Crystal record: Ru6CoAl (Pm-3)

This crystal was built from Ru6CoAg (Pm-3; itself made from Mo3Pt by substitution) by replacing Ag by Al.

Method
The geometry is from r2SCAN (VASP, 500 eV cutoff) under symmetry constraints. Values from PBEsol (VASP) and the machine-learned potential MACE-MPA-0 follow a separate relaxation.

Computing times, on virtual CPUs of a shared AMD EPYC server
Method | k-points | One run
r2SCAN (VASP) | 8×8×8 | not given
PBEsol (VASP) | 8×8×8 | not given
MACE-MPA-0 | n/a | under 1 s on 1 CPU
PBEsol+DMFT (w2dynamics) | 10×10×10 | 12 min on 8 CPUs
One run is the wall time to compute the 8-atom cell from scratch, at fixed geometry with those k-points, plus any analysis of its bands, orbitals and charges, which differs between methods. DMFT's k-points and times are for primitive cells, which can have fewer atoms, and one run covers its bands and all the iterations of its loop.

A machine-learned potential finds that this structure, once disturbed, distorts and gains at least 77 meV per atom. In a related crystal, the spin moment per atom still moved on a denser k-mesh. r2SCAN tends to overstate a metal's moments. The density of states is a broadened average over interpolated bands, and can be 20% or more from the value at the Fermi level itself. Bulk Ru6CoAl was computed with parallel spins. At its relaxed geometry under PBEsol, one antiparallel start ends about 95 meV per magnetic atom higher, and no other order was tried. That test may not hold for r2SCAN, which finds much larger moments.

Structure
data_Ru6CoAl
_symmetry_space_group_name_H-M 'Pm-3'
_symmetry_Int_Tables_number 200
_cell_length_a 4.785
_cell_length_b 4.785
_cell_length_c 4.785
_cell_angle_alpha 90
_cell_angle_beta 90
_cell_angle_gamma 90
loop_
_atom_site_label
_atom_site_fract_x
_atom_site_fract_y
_atom_site_fract_z
Co1 0 0 0
Ru1 0 0.5 0.2483
Al1 0.5 0.5 0.5

Stability
At 0 K, MACE-MPA-0 finds it unstable, with imaginary vibration at the zone centre (down to 88i cm⁻¹). In r2SCAN it is unstable against its elements.

Properties
Property | Method and value
Formation energy (eV/atom) | r2SCAN gives 0.222, PBEsol gives 0.268, MACE-MPA-0 gives 0.221
Spin moment per atom (μB) | r2SCAN gives 0.69, PBEsol gives 0.26
Volume per atom (Å³) | r2SCAN gives 13.70, PBEsol gives 13.38, MACE-MPA-0 gives 13.79
Density of states at E_F (states/eV per atom) | r2SCAN gives 1.15, PBEsol gives 1.41

It has no band gap in r2SCAN, and the states at the Fermi level are mainly Ru d. Dynamical mean-field theory (PBEsol+DMFT in w2dynamics; U = 7.3 eV and J = 0.88 eV on Co d; U = 4.7 eV and J = 0.62 eV on Ru d) describes the paramagnet at 600 K. Such results depend on U and J. The paramagnet is a Fermi liquid. It has a mass enhancement of 1.5 and unscreened d moments of up to 0.7 μB.